Relaxed structures: TlTaF6

In TlTaF6, one Ta atom in 4 was replaced by V, Zr or Hf. All runs used one cell of 32 atoms, in which the atoms and the lattice relaxed.

TlTaF6 (Fm-3m), relaxed in PBEsol:
{"group": "Fm-3m", "cell": {"a": 9.406}, "sites": [["F", "24e", 0, 0, 0.297], ["Ta", "4b", 0, 0, 0.5], ["Tl", "4a", 0, 0, 0]]}

V substituting for Ta in TlTaF6 (Fm-3m), 1 in 4, relaxed in PBEsol:
{"group": "Pm-3m", "cell": {"a": 9.348}, "sites": [["F", "6e", 0, 0, 0.296], ["F", "6f", 0.3089, 0.5, 0.5], ["F", "12h", 0, 0.2041, 0.5], ["Ta", "3d", 0, 0, 0.5], ["Tl", "1a", 0, 0, 0], ["Tl", "3c", 0, 0.5, 0.5], ["V", "1b", 0.5, 0.5, 0.5]]}

V substituting for Ta in TlTaF6 (Fm-3m), 1 in 4, relaxed in r2SCAN:
{"group": "Pm-3m", "cell": {"a": 9.373}, "sites": [["F", "6e", 0, 0, 0.2967], ["F", "6f", 0.3096, 0.5, 0.5], ["F", "12h", 0, 0.2034, 0.5], ["Ta", "3d", 0, 0, 0.5], ["Tl", "1a", 0, 0, 0], ["Tl", "3c", 0, 0.5, 0.5], ["V", "1b", 0.5, 0.5, 0.5]]}

Zr substituting for Ta in TlTaF6 (Fm-3m), 1 in 4, spin-polarized, relaxed in PBEsol:
32
Lattice="-0.0645 -9.1133 0.0514 -9.1029 -0.0645 -0.0643 -0.0643 0.0514 -8.9204" pbc="T T T"
Ta -4.674 -9.09 -8.889
F -7.295 -4.574 -8.935
Tl -4.659 -4.534 -8.911
F -2.025 -4.51 -8.893
Ta -0.108 -4.51 -8.882
F -4.66 -1.892 -8.891
F -0.111 -6.323 -8.297
F -2.801 -0.008 -8.339
F -5.284 -9.03 -7.087
F -0.118 -3.915 -7.074
F -4.65 -4.573 -6.493
F -8.688 -0.473 -6.321
F -9.155 -7.287 -4.919
F -1.905 -0.007 -4.941
Zr -4.635 -4.555 -4.45
F -2.635 -4.568 -4.462
F -4.623 -2.558 -4.471
Tl -4.672 -9.112 -4.423
Ta -0.124 -9.076 -4.409
F -4.649 -6.552 -4.428
F -6.635 -4.542 -4.438
Tl -0.084 -4.522 -4.42
F -7.382 -9.098 -3.991
F -0.13 -1.817 -4.014
F -0.596 -8.632 -2.612
F -4.619 -4.537 -2.408
F -9.138 -5.221 -1.835
F -3.937 -0.089 -1.823
F -6.417 -9.111 -0.573
F -0.041 -2.75 -0.55
Tl -9.102 -0.065 -0.07
F -4.561 -7.226 -0.018

Hf substituting for Ta in TlTaF6 (Fm-3m), 1 in 4, spin-polarized, relaxed in PBEsol:
32
Lattice="-0.0728 -9.04 -0.0513 -9.0346 -0.0728 -0.0539 -0.0539 -0.0513 -9.0299" pbc="T T T"
F -7.268 -5.063 -8.982
F -5.021 -1.938 -9.033
F -0.515 -6.392 -8.621
F -2.763 -0.512 -8.622
F -5.064 -8.998 -7.25
F -0.126 -4.122 -7.209
F -4.534 -4.611 -6.572
F -8.613 -0.507 -6.378
F -0.098 -7.206 -4.991
F -1.89 -0.116 -4.976
Tl -4.627 -9.1 -4.591
F -6.591 -4.614 -4.624
Hf -4.589 -4.579 -4.569
F -4.624 -2.576 -4.602
F -4.553 -6.581 -4.534
F -2.586 -4.543 -4.514
Tl -0.071 -4.548 -4.544
Ta -0.039 -0.028 -4.519
F -7.296 -9.051 -4.167
F -0.053 -1.89 -4.099
F -0.572 -8.663 -2.765
F -4.644 -4.545 -2.566
F -9.045 -5.069 -1.937
F -4.094 -0.156 -1.884
F -6.395 -8.643 -0.512
F -8.654 -2.8 -0.525
F -1.902 -4.128 -0.163
Ta -4.588 -9.071 -0.077
F -4.138 -7.216 -0.1
Tl -4.56 -4.553 -0.053
Tl -9.032 -0.085 -0.061
Ta -0.041 -4.534 -0.031
